Cubic Hf2MnPd from first principles

This crystal was modelled from Hf2MnRh (Fm-3m) by replacing Rh by Pd.

The geometry is from PBEsol (our DFT code, 420 eV cutoff) under symmetry constraints. Values from the hybrid HSE06 (our DFT code), the machine-learned potential PET-OMat-S and r2SCAN (our DFT code) follow a separate relaxation.

Computing times, on virtual CPUs of a shared AMD EPYC server
Method | k-points | One run
PBEsol (our DFT code) | 12×12×12 | 22 s on 1 CPU
mTASK (VASP) | 12×12×12 | not given
r2SCAN (our DFT code) | 12×12×12 | 24 s on 1 CPU
HISS (our DFT code) | 10×10×10 | 30 s on 8 CPUs
HSE06 (our DFT code) | 10×10×10 | 30 s on 8 CPUs
RPA@r2SCAN (VASP) | n/a | not given
PET-OMat-S | n/a | under 1 s on 1 CPU
One run is the wall time to compute the 4-atom cell from scratch, at fixed geometry with those k-points, plus any analysis of its bands, orbitals and charges, which differs between methods. The RPA's time for a cell covers about twenty starts of its program, on the primitive cell and several k-meshes, which count as one run.

The properties listed below are for a state with no moment on Mn. The formation energy's elemental references include antiferromagnetic fcc Mn. The Fermi velocity is from interpolated bands, which at times puts it 10 to 20% too low. HSE06 tends to make a metal's bands too wide and its moments too large, so a GGA is often nearer to measurement. The density of states is a broadened average over interpolated bands, and can be 20% or more from the value at the Fermi level itself.

Cubic, Fm-3m (No. 225), with a = 6.403 Å
Mn 4a (0, 0, 0)
Pd 4b (0, 0, 1/2)
Hf 8c (1/4, 1/4, 1/4)

Property | Method and value
Formation energy (eV/atom) | PBEsol gives −0.373, HSE06 gives −0.016, PET-OMat-S gives −0.393, r2SCAN gives −0.271
Volume per atom (Å³) | PBEsol gives 16.41, HSE06 gives 16.96, PET-OMat-S gives 16.96, r2SCAN gives 16.79
Bulk modulus (GPa) | PBEsol gives 175, HSE06 gives 163, PET-OMat-S gives 154, r2SCAN gives 170
Density of states at E_F (states/eV per atom) | PBEsol gives 0.84, HSE06 gives 0.84, r2SCAN gives 0.86
Shear modulus (GPa) | PBEsol gives 57, HSE06 gives 68, PET-OMat-S gives 48, r2SCAN gives 59
Debye temperature from elasticity (K) | PBEsol gives 274, HSE06 gives 301, PET-OMat-S gives 254, r2SCAN gives 281
Highest phonon at Γ (cm⁻¹) | PBEsol gives 182, HSE06 gives 193, PET-OMat-S gives 170, r2SCAN gives 185
Mean Fermi velocity (10⁵ m/s) | PBEsol gives 3.7, HSE06 gives 3.5, r2SCAN gives 3.5

It has no band gap in PBEsol, and the states at the Fermi level are mainly Hf d and Mn d. It has none in HISS or HSE06 either.

At 0 K, PBEsol finds no imaginary vibration at the zone centre. The RPA's numerical error is about 5 meV per atom in a crystal with a clear gap and 15 in one without, or at times three times that, so it doesn't resolve smaller differences. Its formation energies count from magnetic elements whose own energies can be 0.1 to 0.2 eV per atom off. In RPA@r2SCAN (VASP), at the PBEsol geometry and so with some strain energy, this crystal's formation energy from the elements is −0.360 eV/atom.